Crystal record: GdErV2O8 (I-4m2)

This crystal was modelled from ErVO4 (I41/amd) by replacing 50% of the Er by Gd in an ordered pattern.

The geometry is from PBE (420 eV cutoff) under symmetry constraints. Single-point runs followed with r2SCAN. Values from the machine-learned potential PET-OMat-S follow a separate relaxation.

Computing times, on virtual CPUs of a shared Intel Xeon (Granite Rapids) server
Method | k-points | One run
PBE | 6×6×6 | 1.7 min on 4 CPUs
r2SCAN | 6×6×6 | 5.7 min on 2 CPUs
HSE06 | 4×4×4 | 6.1 min on 4 CPUs
PET-OMat-S | n/a | under 1 s on 1 CPU
One run is the wall time to compute the 12-atom cell from scratch, at fixed geometry with those k-points, plus any analysis of its bands, orbitals and charges, which differs between methods.

PBE: Without U the 4f levels lie too near the Fermi level. r2SCAN: Without U the 4f levels lie too near the Fermi level. The spins were started parallel, and another order may lie lower.

Formation energy (eV/atom): PBE gives −2.944
Spin moment per atom (μB): PBE gives 0.83, r2SCAN gives 0.83
Volume per atom (Å³): PBE gives 13.78, PET-OMat-S gives 13.84
Bulk modulus (GPa): PET-OMat-S gives 125

It has no band gap in PBE, and the states at the Fermi level are mainly Er f.

The measured lattice constant a is 7.1471 Å at 298 K (Zeng et al., 2026; on samples of about this composition whose sites are disordered), while PBE gives 7.227 Å for the parent's cell size. The measured lattice constant c is 6.3058 Å at 298 K (Zeng et al., 2026; on samples of about this composition whose sites are disordered), while PBE gives 6.330 Å for the parent's cell size.

At 0 K, PET-OMat-S finds no imaginary vibration at the zone centre.

data_GdErV2O8
_symmetry_space_group_name_H-M 'I-4m2'
_symmetry_Int_Tables_number 119
_cell_length_a 7.227
_cell_length_b 7.227
_cell_length_c 6.33
_cell_angle_alpha 90
_cell_angle_beta 90
_cell_angle_gamma 90
loop_
_atom_site_label
_atom_site_fract_x
_atom_site_fract_y
_atom_site_fract_z
O1 0.1846 0 0.1719
O2 0 0.3181 0.4248
V1 0 0.5 0.25
V2 0 0 0
Gd1 0 0 0.5
Er1 0.5 0 0.25